Relaxed structures: CaAl2HfO6

Hydrostatic pressure was applied to CaAl2HfO6. The atoms and the lattice relaxed at each pressure.

CaAl2HfO6 (R32), at 3 GPa, relaxed in PBEsol (GPAW):
{"group": "R32", "cell": {"a": 5.197, "c": 12.428}, "sites": [["Al", "6c", 0, 0, 0.2484], ["Ca", "3b", 0, 0, 0.5], ["Hf", "3a", 0, 0, 0], ["O", "9d", 0, 0.3925, 0], ["O", "9e", 0, 0.5728, 0.5]]}

CaAl2HfO6 (R32), at 6 GPa, relaxed in PBEsol (GPAW):
{"group": "R32", "cell": {"a": 5.177, "c": 12.35}, "sites": [["Al", "6c", 0, 0, 0.2486], ["Ca", "3b", 0, 0, 0.5], ["Hf", "3a", 0, 0, 0], ["O", "9d", 0, 0.3936, 0], ["O", "9e", 0, 0.5727, 0.5]]}

CaAl2HfO6 (R32), at 9 GPa, relaxed in PBEsol (GPAW):
{"group": "R32", "cell": {"a": 5.158, "c": 12.277}, "sites": [["Al", "6c", 0, 0, 0.2488], ["Ca", "3b", 0, 0, 0.5], ["Hf", "3a", 0, 0, 0], ["O", "9d", 0, 0.3945, 0], ["O", "9e", 0, 0.5726, 0.5]]}

CaAl2HfO6 (R32), at 12 GPa, relaxed in PBEsol (GPAW):
{"group": "R32", "cell": {"a": 5.14, "c": 12.209}, "sites": [["Al", "6c", 0, 0, 0.249], ["Ca", "3b", 0, 0, 0.5], ["Hf", "3a", 0, 0, 0], ["O", "9d", 0, 0.3954, 0], ["O", "9e", 0, 0.5725, 0.5]]}
